Relaxed structures: Cu3In2AlO6

Films of Cu3In2AlO6 with (010) faces were cut to different thicknesses. Each has the bulk's composition, and bare surfaces. Indices refer to the conventional cell of the ordered crystal (C2/m). On the hexagonal axes of the simpler crystal in which Al and In aren't told apart, (010) is of the type {11-20}. The in-plane lattice was held at the bulk's, and all atoms relaxed.

Cu3In2AlO6 (C2/m), relaxed in PBE (VASP):
{"group": "C2/m", "cell": {"a": 5.541, "b": 9.617, "c": 6.075, "beta": 107.93}, "sites": [["Al", "2c", 0, 0, 0.5], ["Cu", "2b", 0, 0.5, 0], ["Cu", "4g", 0, 0.1471, 0], ["In", "4h", 0, 0.3333, 0.5], ["O", "4i", 0.1391, 0.5, 0.3205], ["O", "8j", 0.0893, 0.1494, 0.3216]]}

The (010) surface of Cu3In2AlO6 (C2/m), 4.8 Å film, relaxed in PBE (VASP):
12
Lattice="6.0752 0.0001 0 -1.7055 5.2718 0 0 0 16.2072" pbc="T T F"
In 3.038 0 6.572
O 3.467 2.032 6.657
Cu -0.853 2.636 6.709
O 0.903 3.24 6.657
Cu 0 0 8.104
O 1.644 0.798 8.104
Al 2.185 2.636 8.104
O 2.726 4.474 8.104
O 3.467 2.032 9.55
Cu -0.853 2.636 9.498
O 0.903 3.24 9.55
In 3.038 0 9.635

The (010) surface of Cu3In2AlO6 (C2/m), 9.6 Å film, relaxed in PBE (VASP):
24
Lattice="6.0752 0.0001 0 -1.7055 5.2718 0 0 0 21.0158" pbc="T T F"
In 3.038 0 6.611
O 3.465 2.043 6.649
O 0.905 3.229 6.649
Cu -0.853 2.636 6.711
Al 2.185 2.636 8.014
O 1.674 0.768 8.116
O 2.696 4.504 8.116
Cu 0 0 8.157
O 3.423 2.147 9.524
Cu -0.853 2.636 9.506
O 0.947 3.125 9.524
In 3.038 0 9.745
In 2.185 2.636 11.271
Cu 0 0 11.51
O 1.8 0.489 11.492
O 2.57 4.783 11.492
O 3.549 1.868 12.9
Cu -0.853 2.636 12.859
O 0.821 3.404 12.9
Al 3.038 0 13.002
Cu 0 0 14.305
O 1.758 0.593 14.367
In 2.185 2.636 14.404
O 2.612 4.679 14.367

The (010) surface of Cu3In2AlO6 (C2/m), 14.4 Å film, relaxed in PBE (VASP):
36
Lattice="6.0752 0.0001 0 -1.7055 5.2718 0 0 0 25.8245" pbc="T T F"
In 3.038 0 6.601
O 3.466 2.043 6.652
Cu -0.853 2.636 6.716
O 0.904 3.229 6.652
Al 2.185 2.636 8.021
Cu 0 0 8.149
O 1.673 0.768 8.109
O 2.696 4.504 8.109
O 3.419 2.149 9.532
Cu -0.853 2.636 9.519
O 0.95 3.123 9.532
In 3.038 0 9.725
In 2.185 2.636 11.297
Cu 0 0 11.502
O 1.799 0.47 11.48
O 2.571 4.802 11.48
Al 3.038 0 12.912
O 3.51 1.904 12.912
Cu -0.853 2.636 12.912
O 0.86 3.368 12.912
Cu 0 0 14.322
O 1.799 0.47 14.345
O 2.571 4.802 14.345
In 2.185 2.636 14.527
In 3.038 0 16.099
O 3.419 2.149 16.293
Cu -0.853 2.636 16.305
O 0.95 3.123 16.293
Cu 0 0 17.676
O 1.673 0.768 17.715
O 2.696 4.504 17.715
Al 2.185 2.636 17.803
Cu -0.853 2.636 19.108
In 3.038 0 19.223
O 3.466 2.043 19.172
O 0.904 3.229 19.172
